Relaxed structures: AsS2

The crystal structure of AsS2 was changed from C2/m to pyrite, octahedral (1T) or trigonal prismatic (2H). The composition was held, and the atoms and the lattice relaxed within each structure's symmetry.

AsS2 (C2/m), unstable to distortion according to a learned potential, relaxed in rev-vdW-DF2 (VASP):
{"group": "C2/m", "cell": {"a": 13.27, "b": 3.719, "c": 5.312, "beta": 109.16}, "sites": [["As", "4i", 0.1447, 0, 0.2803], ["S", "4i", 0.008, 0.5, 0.3124], ["S", "4i", 0.2189, 0, 0.7307]]}

AsS2 (C2/m), unstable to distortion according to a learned potential, relaxed in LDA (GPAW):
{"group": "C2/m", "cell": {"a": 12.993, "b": 3.641, "c": 5.134, "beta": 109.34}, "sites": [["As", "4i", 0.1444, 0, 0.2697], ["S", "4i", 0.0081, 0.5, 0.307], ["S", "4i", 0.2183, 0, 0.7334]]}

AsS2 (C2/m), unstable to distortion according to a learned potential, relaxed in HSE06+D3(BJ) (VASP):
{"group": "C2/m", "cell": {"a": 12.954, "b": 3.638, "c": 5.215, "beta": 110.0}, "sites": [["As", "4i", 0.1428, 0, 0.2773], ["S", "4i", 0.0074, 0.5, 0.3125], ["S", "4i", 0.2201, 0, 0.7287]]}

AsS2 (Pa-3), unstable to distortion according to a learned potential, relaxed in LDA (GPAW):
{"group": "Pa-3", "cell": {"a": 6.048}, "sites": [["As", "4a", 0, 0, 0], ["S", "8c", 0.1397, 0.6397, 0.8603]]}

AsS2 (P63/mmc), unstable to distortion according to a learned potential, relaxed in LDA (GPAW):
{"group": "P6_3/mmc", "cell": {"a": 3.427, "c": 10.578}, "sites": [["As", "2c", "1/3", "2/3", 0.25], ["S", "4f", "1/3", "2/3", 0.6]]}

AsS2 (P63/mmc), unstable to distortion according to a learned potential, relaxed in r2SCAN+D3(BJ) (GPAW):
{"group": "P6_3/mmc", "cell": {"a": 3.414, "c": 11.271}, "sites": [["As", "2c", "1/3", "2/3", 0.25], ["S", "4f", "1/3", "2/3", 0.6085]]}

AsS2 (P63/mmc), unstable to distortion according to a learned potential, relaxed in HSE06+D3(BJ) (VASP) (doubtful: it relaxed to a cell whose proportions differ from the given one's by over 8%):
{"group": "P6_3/mmc", "cell": {"a": 3.309, "c": 11.373}, "sites": [["As", "2c", "1/3", "2/3", 0.25], ["S", "4f", "1/3", "2/3", 0.6111]]}
